Monoclinic Ta4V4GaGe3 from first principles

This crystal was built from TaVGa (Imma) by replacing 75% of the Ga by Ge in an ordered pattern.

How was it computed?
We optimised the atoms and lattice with plane-wave r2SCAN, keeping the symmetry. For comparison we relaxed it with the hybrid HSE06, PBEsol and the machine-learned potential PET-OMat-S.

Computing times, on virtual CPUs of a shared AMD EPYC server
Method | k-points | One run
r2SCAN | 6×6×4 | 1.8 min on 1 CPU
PBEsol | 6×6×4 | 70 s on 1 CPU
r2SCAN+SOC | 6×6×4 | 2.3 min on 2 CPUs
HSE06 | 6×6×4 | 85 s on 6 CPUs
PET-OMat-S | n/a | under 1 s on 1 CPU
One run is the wall time to compute the 12-atom cell from scratch, at fixed geometry with those k-points, plus any analysis of its bands, orbitals and charges, which differs between methods.

HSE06 tends to make a metal's bands too wide and its moments too large, so a GGA is often nearer to measurement. The density of states is a broadened average over interpolated bands, and can be 20% or more from the value at the Fermi level itself.

Where are the atoms?
The crystal is monoclinic (P2/m). Its primitive cell in POSCAR format:
Ta4V4GaGe3
1.0
-4.9675 0 0
0 -5.1185 0.0181
0 -0.0261 7.0893
V Ge Ga Ta
4 3 1 4
Direct
0.7502 0.2482 0.249
0.2498 0.7518 0.751
0.7502 0.7518 0.751
0.2498 0.2482 0.249
0 0.5 0
0.5 0 0.5
0 0 0
0.5 0.5 0.5
0.5 0.7486 0.1253
0 0.2519 0.625
0 0.7481 0.375
0.5 0.2514 0.8747

What is known of its stability?
At 0 K, PBEsol finds no imaginary vibration at the zone centre. Its r2SCAN energy of mixing from TaVGa and TaVGe in the Imma structure is −11 meV/atom.

What does the calculation predict?
Property | r2SCAN | HSE06 | PBEsol | PET-OMat-S
Formation energy (eV/atom) | −0.289 | −0.366 | −0.294 | −0.251
Volume per atom (Å³) | 15.02 | 14.96 | 14.76 | 15.34
Bulk modulus (GPa) | 201 | n/a | 203 | 184
Density of states within 0.4 eV of E_F (states/eV per atom) | 0.65 | 0.43 | 0.73 | n/a
Shear modulus (GPa) | 104 | n/a | 98 | 83
Debye temperature from elasticity (K) | 409 | n/a | 397 | 368

It has no band gap in r2SCAN, and the states at the Fermi level are mainly V d and Ta d. It has none in HSE06 either.